Relaxed structures: RuPdZnGa

In RuPdZnGa, every Ru atom was replaced by Cu, Rh or Ir. Each began in the structure of RuPdZnGa, and the atoms and the lattice relaxed within its symmetry.

RuPdZnGa (F-43m), relaxed in mBEEF (VASP):
{"group": "F-43m", "cell": {"a": 5.997}, "sites": [["Ga", "4d", 0.25, 0.25, 0.75], ["Pd", "4b", 0, 0, 0.5], ["Ru", "4a", 0, 0, 0], ["Zn", "4c", 0.25, 0.25, 0.25]]}

CuPdZnGa (F-43m), relaxed in PBEsol (our DFT code):
{"group": "F-43m", "cell": {"a": 5.983}, "sites": [["Cu", "4a", 0, 0, 0], ["Ga", "4d", 0.25, 0.25, 0.75], ["Pd", "4b", 0, 0, 0.5], ["Zn", "4c", 0.25, 0.25, 0.25]]}

CuPdZnGa (F-43m), relaxed in mBEEF (VASP):
{"group": "F-43m", "cell": {"a": 5.989}, "sites": [["Cu", "4a", 0, 0, 0], ["Ga", "4d", 0.25, 0.25, 0.75], ["Pd", "4b", 0, 0, 0.5], ["Zn", "4c", 0.25, 0.25, 0.25]]}

CuPdZnGa (F-43m), relaxed in r2SCAN+rVV10 (our DFT code):
{"group": "F-43m", "cell": {"a": 5.983}, "sites": [["Cu", "4a", 0, 0, 0], ["Ga", "4d", 0.25, 0.25, 0.75], ["Pd", "4b", 0, 0, 0.5], ["Zn", "4c", 0.25, 0.25, 0.25]]}

RhPdZnGa (F-43m), relaxed in mBEEF (VASP):
{"group": "F-43m", "cell": {"a": 6.009}, "sites": [["Ga", "4d", 0.25, 0.25, 0.75], ["Pd", "4b", 0, 0, 0.5], ["Rh", "4a", 0, 0, 0], ["Zn", "4c", 0.25, 0.25, 0.25]]}

RhPdZnGa (F-43m), relaxed in r2SCAN+rVV10 (our DFT code):
{"group": "F-43m", "cell": {"a": 6.008}, "sites": [["Ga", "4d", 0.25, 0.25, 0.75], ["Pd", "4b", 0, 0, 0.5], ["Rh", "4a", 0, 0, 0], ["Zn", "4c", 0.25, 0.25, 0.25]]}

IrPdZnGa (F-43m), unstable to distortion according to a learned potential, relaxed in PBEsol (our DFT code):
{"group": "F-43m", "cell": {"a": 6.032}, "sites": [["Ga", "4d", 0.25, 0.25, 0.75], ["Ir", "4a", 0, 0, 0], ["Pd", "4b", 0, 0, 0.5], ["Zn", "4c", 0.25, 0.25, 0.25]]}

IrPdZnGa (F-43m), unstable to distortion according to a learned potential, relaxed in mBEEF (VASP):
{"group": "F-43m", "cell": {"a": 6.02}, "sites": [["Ga", "4d", 0.25, 0.25, 0.75], ["Ir", "4a", 0, 0, 0], ["Pd", "4b", 0, 0, 0.5], ["Zn", "4c", 0.25, 0.25, 0.25]]}

IrPdZnGa (F-43m), unstable to distortion according to a learned potential, relaxed in r2SCAN+rVV10 (our DFT code):
{"group": "F-43m", "cell": {"a": 6.032}, "sites": [["Ga", "4d", 0.25, 0.25, 0.75], ["Ir", "4a", 0, 0, 0], ["Pd", "4b", 0, 0, 0.5], ["Zn", "4c", 0.25, 0.25, 0.25]]}
